Relaxed structures: CsCeO2

A uniaxial stress strained CsCeO2 along [001]. Positive strain is tensile. Indices refer to the conventional cell of the ordered crystal (P4/mmm). The atoms and the rest of the lattice relaxed, so that the only stress is the imposed one.

CsCeO2 (P4/mmm), -1% uniaxial strain along [001], spin-polarized, relaxed in LDA (GPAW):
{"group": "P4/mmm", "cell": {"a": 4.383, "c": 4.388}, "sites": [["Ce", "1a", 0, 0, 0], ["Cs", "1d", 0.5, 0.5, 0.5], ["O", "2f", 0, 0.5, 0]]}

CsCeO2 (P4/mmm), +1% uniaxial strain along [001], spin-polarized, relaxed in LDA (GPAW):
{"group": "P4/mmm", "cell": {"a": 4.374, "c": 4.477}, "sites": [["Ce", "1a", 0, 0, 0], ["Cs", "1d", 0.5, 0.5, 0.5], ["O", "2f", 0, 0.5, 0]]}

CsCeO2 (P4/mmm), +2% uniaxial strain along [001], spin-polarized, relaxed in LDA (GPAW):
{"group": "P4/mmm", "cell": {"a": 4.37, "c": 4.521}, "sites": [["Ce", "1a", 0, 0, 0], ["Cs", "1d", 0.5, 0.5, 0.5], ["O", "2f", 0, 0.5, 0]]}

CsCeO2 (P4/mmm), +2% uniaxial strain along [001], other dimensions held, spin-polarized, relaxed in LDA (GPAW):
{"group": "P4/mmm", "cell": {"a": 4.379, "c": 4.521}, "sites": [["Ce", "1a", 0, 0, 0], ["Cs", "1d", 0.5, 0.5, 0.5], ["O", "2f", 0, 0.5, 0]]}
